Relaxed structures: La2O3

A uniaxial stress strained La2O3 along [1-100]. Positive strain is tensile. The atoms and the rest of the lattice relaxed, so that the only stress is the imposed one.

La2O3 (P-3m1), relaxed in mBEEF (VASP):
{"group": "P-3m1", "cell": {"a": 3.909, "c": 6.187}, "sites": [["La", "2d", "1/3", "2/3", 0.2484], ["O", "1a", 0, 0, 0], ["O", "2d", "1/3", "2/3", 0.6452]]}

La2O3 (P-3m1), relaxed in r2SCAN0 (VASP):
{"group": "P-3m1", "cell": {"a": 3.919, "c": 6.102}, "sites": [["La", "2d", "1/3", "2/3", 0.2464], ["O", "1a", 0, 0, 0], ["O", "2d", "1/3", "2/3", 0.6462]]}

La2O3 (P-3m1), -1.5% uniaxial strain along [1-100], relaxed in r2SCAN (our DFT code):
{"group": "C2/m", "cell": {"a": 6.714, "b": 3.972, "c": 6.152, "beta": 90.66}, "sites": [["La", "4i", 0.1707, 0.5, 0.7536], ["O", "2a", 0, 0, 0], ["O", "4i", 0.1678, 0.5, 0.3544]]}

La2O3 (P-3m1), -1.5% uniaxial strain along [1-100], relaxed in LDA (VASP):
{"group": "C2/m", "cell": {"a": 6.627, "b": 3.918, "c": 5.979, "beta": 90.5}, "sites": [["La", "4i", 0.17, 0.5, 0.7558], ["O", "2a", 0, 0, 0], ["O", "4i", 0.168, 0.5, 0.3541]]}

La2O3 (P-3m1), -1.5% uniaxial strain along [1-100], relaxed in mBEEF (VASP):
{"group": "C2/m", "cell": {"a": 6.67, "b": 3.957, "c": 6.206, "beta": 91.1}, "sites": [["La", "4i", 0.173, 0.5, 0.7512], ["O", "2a", 0, 0, 0], ["O", "4i", 0.1673, 0.5, 0.355]]}

La2O3 (P-3m1), -1.5% uniaxial strain along [1-100], relaxed in r2SCAN+SOC (our DFT code):
{"group": "C2/m", "cell": {"a": 6.713, "b": 3.972, "c": 6.152, "beta": 90.66}, "sites": [["La", "4i", 0.1707, 0.5, 0.7536], ["O", "2a", 0, 0, 0], ["O", "4i", 0.1678, 0.5, 0.3544]]}

La2O3 (P-3m1), -1.5% uniaxial strain along [1-100], relaxed in HSE06 (our DFT code):
{"group": "C2/m", "cell": {"a": 6.686, "b": 3.959, "c": 6.162, "beta": 90.77}, "sites": [["La", "4i", 0.1712, 0.5, 0.7524], ["O", "2a", 0, 0, 0], ["O", "4i", 0.1677, 0.5, 0.355]]}

La2O3 (P-3m1), -1.5% uniaxial strain along [1-100], relaxed in r2SCAN0 (VASP):
{"group": "C2/m", "cell": {"a": 6.686, "b": 3.953, "c": 6.124, "beta": 90.62}, "sites": [["La", "4i", 0.1704, 0.5, 0.7531], ["O", "2a", 0, 0, 0], ["O", "4i", 0.1679, 0.5, 0.3542]]}

La2O3 (P-3m1), -1.5% uniaxial strain along [1-100], relaxed in WC (SIESTA):
{"group": "C2/m", "cell": {"a": 6.691, "b": 3.956, "c": 6.066, "beta": 90.52}, "sites": [["La", "4i", 0.1699, 0.5, 0.7553], ["O", "2a", 0, 0, 0], ["O", "4i", 0.168, 0.5, 0.3542]]}

La2O3 (P-3m1), -0.75% uniaxial strain along [1-100], relaxed in r2SCAN (our DFT code):
{"group": "C2/m", "cell": {"a": 6.765, "b": 3.954, "c": 6.138, "beta": 90.34}, "sites": [["La", "4i", 0.1687, 0.5, 0.7538], ["O", "2a", 0, 0, 0], ["O", "4i", 0.1672, 0.5, 0.3541]]}

La2O3 (P-3m1), -0.75% uniaxial strain along [1-100], relaxed in LDA (VASP):
{"group": "C2/m", "cell": {"a": 6.678, "b": 3.901, "c": 5.964, "beta": 90.26}, "sites": [["La", "4i", 0.1684, 0.5, 0.756], ["O", "2a", 0, 0, 0], ["O", "4i", 0.1673, 0.5, 0.3537]]}

La2O3 (P-3m1), -0.75% uniaxial strain along [1-100], relaxed in mBEEF (VASP):
{"group": "C2/m", "cell": {"a": 6.72, "b": 3.933, "c": 6.195, "beta": 90.57}, "sites": [["La", "4i", 0.1701, 0.5, 0.7514], ["O", "2a", 0, 0, 0], ["O", "4i", 0.1669, 0.5, 0.3549]]}

La2O3 (P-3m1), -0.75% uniaxial strain along [1-100], relaxed in r2SCAN+SOC (our DFT code):
{"group": "C2/m", "cell": {"a": 6.765, "b": 3.953, "c": 6.138, "beta": 90.34}, "sites": [["La", "4i", 0.1687, 0.5, 0.7538], ["O", "2a", 0, 0, 0], ["O", "4i", 0.1672, 0.5, 0.3541]]}

La2O3 (P-3m1), -0.75% uniaxial strain along [1-100], relaxed in HSE06 (our DFT code):
{"group": "C2/m", "cell": {"a": 6.737, "b": 3.939, "c": 6.149, "beta": 90.39}, "sites": [["La", "4i", 0.169, 0.5, 0.7525], ["O", "2a", 0, 0, 0], ["O", "4i", 0.1671, 0.5, 0.3548]]}

La2O3 (P-3m1), -0.75% uniaxial strain along [1-100], relaxed in r2SCAN0 (VASP):
{"group": "C2/m", "cell": {"a": 6.736, "b": 3.938, "c": 6.119, "beta": 90.34}, "sites": [["La", "4i", 0.1687, 0.5, 0.7532], ["O", "2a", 0, 0, 0], ["O", "4i", 0.1672, 0.5, 0.3541]]}

La2O3 (P-3m1), -0.75% uniaxial strain along [1-100], relaxed in WC (SIESTA):
{"group": "C2/m", "cell": {"a": 6.742, "b": 3.939, "c": 6.052, "beta": 90.27}, "sites": [["La", "4i", 0.1683, 0.5, 0.7555], ["O", "2a", 0, 0, 0], ["O", "4i", 0.1673, 0.5, 0.3538]]}

La2O3 (P-3m1), +0.75% uniaxial strain along [1-100], relaxed in r2SCAN (our DFT code):
{"group": "C2/m", "cell": {"a": 6.867, "b": 3.917, "c": 6.116, "beta": 90.35}, "sites": [["La", "4i", 0.1646, 0.5, 0.2461], ["O", "2a", 0, 0, 0], ["O", "4i", 0.1662, 0.5, 0.6463]]}

La2O3 (P-3m1), +0.75% uniaxial strain along [1-100], relaxed in LDA (VASP):
{"group": "C2/m", "cell": {"a": 6.779, "b": 3.869, "c": 5.937, "beta": 90.26}, "sites": [["La", "4i", 0.165, 0.5, 0.2438], ["O", "2a", 0, 0, 0], ["O", "4i", 0.1661, 0.5, 0.647]]}

La2O3 (P-3m1), +0.75% uniaxial strain along [1-100], relaxed in mBEEF (VASP):
{"group": "C2/m", "cell": {"a": 6.822, "b": 3.885, "c": 6.184, "beta": 90.56}, "sites": [["La", "4i", 0.1634, 0.5, 0.2486], ["O", "2a", 0, 0, 0], ["O", "4i", 0.1665, 0.5, 0.6453]]}

La2O3 (P-3m1), +0.75% uniaxial strain along [1-100], relaxed in r2SCAN+SOC (our DFT code):
{"group": "C2/m", "cell": {"a": 6.867, "b": 3.917, "c": 6.116, "beta": 90.35}, "sites": [["La", "4i", 0.1646, 0.5, 0.2461], ["O", "2a", 0, 0, 0], ["O", "4i", 0.1662, 0.5, 0.6463]]}

La2O3 (P-3m1), +0.75% uniaxial strain along [1-100], relaxed in HSE06 (our DFT code):
{"group": "C2/m", "cell": {"a": 6.839, "b": 3.9, "c": 6.131, "beta": 90.4}, "sites": [["La", "4i", 0.1643, 0.5, 0.2474], ["O", "2a", 0, 0, 0], ["O", "4i", 0.1663, 0.5, 0.6455]]}

La2O3 (P-3m1), +0.75% uniaxial strain along [1-100], relaxed in r2SCAN0 (VASP):
{"group": "C2/m", "cell": {"a": 6.838, "b": 3.901, "c": 6.089, "beta": 90.34}, "sites": [["La", "4i", 0.1647, 0.5, 0.2464], ["O", "2a", 0, 0, 0], ["O", "4i", 0.1662, 0.5, 0.6464]]}

La2O3 (P-3m1), +0.75% uniaxial strain along [1-100], relaxed in WC (SIESTA):
{"group": "C2/m", "cell": {"a": 6.844, "b": 3.909, "c": 6.025, "beta": 90.23}, "sites": [["La", "4i", 0.1653, 0.5, 0.2443], ["O", "2a", 0, 0, 0], ["O", "4i", 0.1661, 0.5, 0.6469]]}

La2O3 (P-3m1), +1.5% uniaxial strain along [1-100], relaxed in r2SCAN (our DFT code):
{"group": "C2/m", "cell": {"a": 6.919, "b": 3.9, "c": 6.107, "beta": 90.7}, "sites": [["La", "4i", 0.1626, 0.5, 0.2462], ["O", "2a", 0, 0, 0], ["O", "4i", 0.1658, 0.5, 0.6466]]}

La2O3 (P-3m1), +1.5% uniaxial strain along [1-100], relaxed in LDA (VASP):
{"group": "C2/m", "cell": {"a": 6.829, "b": 3.853, "c": 5.925, "beta": 90.54}, "sites": [["La", "4i", 0.1633, 0.5, 0.2437], ["O", "2a", 0, 0, 0], ["O", "4i", 0.1656, 0.5, 0.6474]]}

La2O3 (P-3m1), +1.5% uniaxial strain along [1-100], relaxed in mBEEF (VASP):
{"group": "C2/m", "cell": {"a": 6.873, "b": 3.865, "c": 6.18, "beta": 91.04}, "sites": [["La", "4i", 0.1608, 0.5, 0.2488], ["O", "2a", 0, 0, 0], ["O", "4i", 0.1662, 0.5, 0.6453]]}

La2O3 (P-3m1), +1.5% uniaxial strain along [1-100], relaxed in r2SCAN+SOC (our DFT code):
{"group": "C2/m", "cell": {"a": 6.918, "b": 3.899, "c": 6.107, "beta": 90.7}, "sites": [["La", "4i", 0.1626, 0.5, 0.2462], ["O", "2a", 0, 0, 0], ["O", "4i", 0.1658, 0.5, 0.6466]]}

La2O3 (P-3m1), +1.5% uniaxial strain along [1-100], relaxed in HSE06 (our DFT code):
{"group": "C2/m", "cell": {"a": 6.89, "b": 3.881, "c": 6.124, "beta": 90.81}, "sites": [["La", "4i", 0.162, 0.5, 0.2475], ["O", "2a", 0, 0, 0], ["O", "4i", 0.1659, 0.5, 0.6457]]}

La2O3 (P-3m1), +1.5% uniaxial strain along [1-100], relaxed in r2SCAN0 (VASP):
{"group": "C2/m", "cell": {"a": 6.889, "b": 3.884, "c": 6.081, "beta": 90.68}, "sites": [["La", "4i", 0.1627, 0.5, 0.2464], ["O", "2a", 0, 0, 0], ["O", "4i", 0.1658, 0.5, 0.6467]]}

La2O3 (P-3m1), +1.5% uniaxial strain along [1-100], relaxed in WC (SIESTA):
{"group": "C2/m", "cell": {"a": 6.895, "b": 3.893, "c": 6.014, "beta": 90.53}, "sites": [["La", "4i", 0.1635, 0.5, 0.2444], ["O", "2a", 0, 0, 0], ["O", "4i", 0.1657, 0.5, 0.6473]]}

La2O3 (P-3m1), +1.5% uniaxial strain along [1-100], other dimensions held, relaxed in r2SCAN (our DFT code):
{"group": "C2/m", "cell": {"a": 6.918, "b": 3.935, "c": 6.126, "beta": 90.0}, "sites": [["La", "4i", 0.1649, 0.5, 0.7532], ["O", "2a", 0, 0, 0], ["O", "4i", 0.1661, 0.5, 0.3536]]}

La2O3 (P-3m1), +1.5% uniaxial strain along [1-100], other dimensions held, relaxed in LDA (VASP):
{"group": "C2/m", "cell": {"a": 6.829, "b": 3.885, "c": 5.949, "beta": 90.0}, "sites": [["La", "4i", 0.165, 0.5, 0.7555], ["O", "2a", 0, 0, 0], ["O", "4i", 0.166, 0.5, 0.3528]]}

La2O3 (P-3m1), +1.5% uniaxial strain along [1-100], other dimensions held, relaxed in mBEEF (VASP):
{"group": "C2/m", "cell": {"a": 6.872, "b": 3.909, "c": 6.187, "beta": 90.0}, "sites": [["La", "4i", 0.1643, 0.5, 0.7507], ["O", "2a", 0, 0, 0], ["O", "4i", 0.1663, 0.5, 0.3547]]}

La2O3 (P-3m1), +1.5% uniaxial strain along [1-100], other dimensions held, relaxed in r2SCAN+SOC (our DFT code):
{"group": "C2/m", "cell": {"a": 6.918, "b": 3.935, "c": 6.127, "beta": 90.0}, "sites": [["La", "4i", 0.1649, 0.5, 0.7532], ["O", "2a", 0, 0, 0], ["O", "4i", 0.1661, 0.5, 0.3536]]}

La2O3 (P-3m1), +1.5% uniaxial strain along [1-100], other dimensions held, relaxed in HSE06 (our DFT code):
{"group": "C2/m", "cell": {"a": 6.89, "b": 3.919, "c": 6.139, "beta": 90.0}, "sites": [["La", "4i", 0.1648, 0.5, 0.7518], ["O", "2a", 0, 0, 0], ["O", "4i", 0.1661, 0.5, 0.3544]]}

La2O3 (P-3m1), +1.5% uniaxial strain along [1-100], other dimensions held, relaxed in r2SCAN0 (VASP):
{"group": "C2/m", "cell": {"a": 6.889, "b": 3.919, "c": 6.1, "beta": 90.0}, "sites": [["La", "4i", 0.1649, 0.5, 0.753], ["O", "2a", 0, 0, 0], ["O", "4i", 0.166, 0.5, 0.3535]]}

La2O3 (P-3m1), +1.5% uniaxial strain along [1-100], other dimensions held, relaxed in WC (SIESTA):
{"group": "C2/m", "cell": {"a": 6.895, "b": 3.922, "c": 6.04, "beta": 90.0}, "sites": [["La", "4i", 0.1651, 0.5, 0.7549], ["O", "2a", 0, 0, 0], ["O", "4i", 0.166, 0.5, 0.3529]]}
